Trigonal NiZnCl6 from first principles

This crystal was modelled from NiCuF6 (R-3) by replacing F by Cl, then replacing Cu by Zn.

How was it computed?
The geometry is from r2SCAN (VASP, 500 eV cutoff) under symmetry constraints. Single-point runs followed with the hybrid HSE06 (VASP). Values from PBEsol (VASP) follow a separate relaxation.

Computing times, on virtual CPUs of a shared Intel Xeon server
Method | k-points | One run
r2SCAN (VASP) | 7×7×7 | not given
r2SCAN (GPAW) | 7×7×7 | 9.9 min on 8 CPUs
PBEsol (VASP) | 7×7×7 | not given
SCAN+rVV10 (VASP) | 7×7×7 | not given
HSE06 (VASP) | 6×6×6 | not given
PBEsol+DMFT (w2dynamics) | 6×6×6 | not given
One run is the wall time to compute the 8-atom cell from scratch, at fixed geometry with those k-points, plus any analysis of its bands, orbitals and charges, which differs between methods. HSE06 (VASP) takes its exact exchange from every second k-point along each axis. DMFT's k-points and times are for primitive cells, which can have fewer atoms, and one run covers its bands and all the iterations of its loop.

The properties listed below are for a state with no moment on Ni.

Where are the atoms?
The crystal is trigonal (R-3). Its primitive cell in POSCAR format:
NiZnCl6
1.0
2.9645 1.7115 5.3169
-2.9645 1.7115 5.3169
0 -3.4231 5.3169
Cl Ni Zn
6 1 1
Direct
0.1108 0.4163 0.7312
0.8892 0.5837 0.2688
0.4163 0.7312 0.1108
0.5837 0.2688 0.8892
0.7312 0.1108 0.4163
0.2688 0.8892 0.5837
0.5 0.5 0.5
0 0 0

Zn has 6 Cl at 2.45 Å; Ni has 6 Cl at 2.24 Å.

What is known of its stability?
At 0 K, the machine-learned potential SevenNet-0 finds no imaginary vibration in a supercell of 64 atoms.

What does the calculation predict?
Property | Method and value
Band gap (eV) | r2SCAN gives 0.52, HSE06 gives 1.27, PBEsol gives 0.34
Formation energy (eV/atom) | r2SCAN gives −0.721, PBEsol gives −0.592
Volume per atom (Å³) | r2SCAN gives 20.23, PBEsol gives 19.61
Harmonic-mean electron mass (m_e) | r2SCAN gives 1.264, PBEsol gives 1.106
Harmonic-mean hole mass (m_e) | r2SCAN gives 1.28, PBEsol gives 1.16

In r2SCAN the gap is indirect; the valence edge is mainly Cl p; the conduction edge is mainly Ni d and Cl p. Dynamical mean-field theory (PBEsol+DMFT in w2dynamics; U = 8.9 eV and J = 0.93 eV on Ni d; a static U of 4 eV on Cl p) describes the paramagnet at 600 K. Such results depend on U and J, and a gap is typically 0.6 eV off. The paramagnet is an insulator, whose states are 6% Ni d just below the gap and 31% just above. It has a gap of about 0.6 eV and no large unscreened d moment.